Relaxed structures: Sc2ZrAlC

In Sc2ZrAlC, every Zr atom was replaced by Ti, Nb or Hf. Each began in the structure of Sc2ZrAlC, and the atoms and the lattice relaxed within its symmetry.

Sc2ZrAlC (P4/mmm), relaxed in LDA (Quantum ESPRESSO):
{"group": "P4/mmm", "cell": {"a": 4.394, "c": 4.483}, "sites": [["Al", "1c", 0.5, 0.5, 0], ["C", "1b", 0, 0, 0.5], ["Sc", "2e", 0, 0.5, 0.5], ["Zr", "1a", 0, 0, 0]]}

Sc2ZrAlC (P4/mmm), relaxed in r2SCAN+SOC (our DFT code):
{"group": "P4/mmm", "cell": {"a": 4.472, "c": 4.55}, "sites": [["Al", "1c", 0.5, 0.5, 0], ["C", "1b", 0, 0, 0.5], ["Sc", "2e", 0, 0.5, 0.5], ["Zr", "1a", 0, 0, 0]]}

Sc2ZrAlC (P4/mmm), relaxed in MS1 (VASP):
{"group": "P4/mmm", "cell": {"a": 4.499, "c": 4.556}, "sites": [["Al", "1c", 0.5, 0.5, 0], ["C", "1b", 0, 0, 0.5], ["Sc", "2e", 0, 0.5, 0.5], ["Zr", "1a", 0, 0, 0]]}

Sc2TiAlC (P4/mmm), relaxed in PBEsol (our DFT code):
{"group": "P4/mmm", "cell": {"a": 4.425, "c": 4.21}, "sites": [["Al", "1c", 0.5, 0.5, 0], ["C", "1b", 0, 0, 0.5], ["Sc", "2e", 0, 0.5, 0.5], ["Ti", "1a", 0, 0, 0]]}

Sc2TiAlC (P4/mmm), relaxed in LDA (Quantum ESPRESSO):
{"group": "P4/mmm", "cell": {"a": 4.382, "c": 4.174}, "sites": [["Al", "1c", 0.5, 0.5, 0], ["C", "1b", 0, 0, 0.5], ["Sc", "2e", 0, 0.5, 0.5], ["Ti", "1a", 0, 0, 0]]}

Sc2TiAlC (P4/mmm), relaxed in r2SCAN+SOC (our DFT code):
{"group": "P4/mmm", "cell": {"a": 4.46, "c": 4.237}, "sites": [["Al", "1c", 0.5, 0.5, 0], ["C", "1b", 0, 0, 0.5], ["Sc", "2e", 0, 0.5, 0.5], ["Ti", "1a", 0, 0, 0]]}

Sc2TiAlC (P4/mmm), relaxed in MS1 (VASP):
{"group": "P4/mmm", "cell": {"a": 4.492, "c": 4.253}, "sites": [["Al", "1c", 0.5, 0.5, 0], ["C", "1b", 0, 0, 0.5], ["Sc", "2e", 0, 0.5, 0.5], ["Ti", "1a", 0, 0, 0]]}

Sc2NbAlC (P4/mmm), relaxed in PBEsol (our DFT code):
{"group": "P4/mmm", "cell": {"a": 4.407, "c": 4.304}, "sites": [["Al", "1c", 0.5, 0.5, 0], ["C", "1b", 0, 0, 0.5], ["Nb", "1a", 0, 0, 0], ["Sc", "2e", 0, 0.5, 0.5]]}

Sc2NbAlC (P4/mmm), relaxed in LDA (Quantum ESPRESSO):
{"group": "P4/mmm", "cell": {"a": 4.366, "c": 4.274}, "sites": [["Al", "1c", 0.5, 0.5, 0], ["C", "1b", 0, 0, 0.5], ["Nb", "1a", 0, 0, 0], ["Sc", "2e", 0, 0.5, 0.5]]}

Sc2NbAlC (P4/mmm), relaxed in r2SCAN+SOC (our DFT code):
{"group": "P4/mmm", "cell": {"a": 4.442, "c": 4.333}, "sites": [["Al", "1c", 0.5, 0.5, 0], ["C", "1b", 0, 0, 0.5], ["Nb", "1a", 0, 0, 0], ["Sc", "2e", 0, 0.5, 0.5]]}

Sc2NbAlC (P4/mmm), relaxed in MS1 (VASP):
{"group": "P4/mmm", "cell": {"a": 4.475, "c": 4.325}, "sites": [["Al", "1c", 0.5, 0.5, 0], ["C", "1b", 0, 0, 0.5], ["Nb", "1a", 0, 0, 0], ["Sc", "2e", 0, 0.5, 0.5]]}

Sc2HfAlC (P4/mmm), relaxed in PBEsol (our DFT code):
{"group": "P4/mmm", "cell": {"a": 4.431, "c": 4.457}, "sites": [["Al", "1c", 0.5, 0.5, 0], ["C", "1b", 0, 0, 0.5], ["Hf", "1a", 0, 0, 0], ["Sc", "2e", 0, 0.5, 0.5]]}

Sc2HfAlC (P4/mmm), relaxed in LDA (Quantum ESPRESSO):
{"group": "P4/mmm", "cell": {"a": 4.389, "c": 4.422}, "sites": [["Al", "1c", 0.5, 0.5, 0], ["C", "1b", 0, 0, 0.5], ["Hf", "1a", 0, 0, 0], ["Sc", "2e", 0, 0.5, 0.5]]}

Sc2HfAlC (P4/mmm), relaxed in r2SCAN+SOC (our DFT code):
{"group": "P4/mmm", "cell": {"a": 4.466, "c": 4.477}, "sites": [["Al", "1c", 0.5, 0.5, 0], ["C", "1b", 0, 0, 0.5], ["Hf", "1a", 0, 0, 0], ["Sc", "2e", 0, 0.5, 0.5]]}

Sc2HfAlC (P4/mmm), relaxed in MS1 (VASP):
{"group": "P4/mmm", "cell": {"a": 4.494, "c": 4.475}, "sites": [["Al", "1c", 0.5, 0.5, 0], ["C", "1b", 0, 0, 0.5], ["Hf", "1a", 0, 0, 0], ["Sc", "2e", 0, 0.5, 0.5]]}

Sc2NbAlC (P4/mmm), held on the lattice of Sc2ZrAlC, relaxed in r2SCAN (our DFT code):
{"group": "P4/mmm", "cell": {"a": 4.472, "c": 4.55}, "sites": [["Al", "1c", 0.5, 0.5, 0], ["C", "1b", 0, 0, 0.5], ["Nb", "1a", 0, 0, 0], ["Sc", "2e", 0, 0.5, 0.5]]}

Sc2NbAlC (P4/mmm), held on the lattice of Sc2ZrAlC, relaxed in PBEsol (our DFT code):
{"group": "P4/mmm", "cell": {"a": 4.435, "c": 4.517}, "sites": [["Al", "1c", 0.5, 0.5, 0], ["C", "1b", 0, 0, 0.5], ["Nb", "1a", 0, 0, 0], ["Sc", "2e", 0, 0.5, 0.5]]}

Sc2NbAlC (P4/mmm), held on the lattice of Sc2ZrAlC, relaxed in LDA (Quantum ESPRESSO):
{"group": "P4/mmm", "cell": {"a": 4.394, "c": 4.483}, "sites": [["Al", "1c", 0.5, 0.5, 0], ["C", "1b", 0, 0, 0.5], ["Nb", "1a", 0, 0, 0], ["Sc", "2e", 0, 0.5, 0.5]]}

Sc2NbAlC (P4/mmm), held on the lattice of Sc2ZrAlC, relaxed in r2SCAN+SOC (our DFT code):
{"group": "P4/mmm", "cell": {"a": 4.472, "c": 4.55}, "sites": [["Al", "1c", 0.5, 0.5, 0], ["C", "1b", 0, 0, 0.5], ["Nb", "1a", 0, 0, 0], ["Sc", "2e", 0, 0.5, 0.5]]}

Sc2NbAlC (P4/mmm), held on the lattice of Sc2ZrAlC, relaxed in MS1 (VASP):
{"group": "P4/mmm", "cell": {"a": 4.499, "c": 4.556}, "sites": [["Al", "1c", 0.5, 0.5, 0], ["C", "1b", 0, 0, 0.5], ["Nb", "1a", 0, 0, 0], ["Sc", "2e", 0, 0.5, 0.5]]}
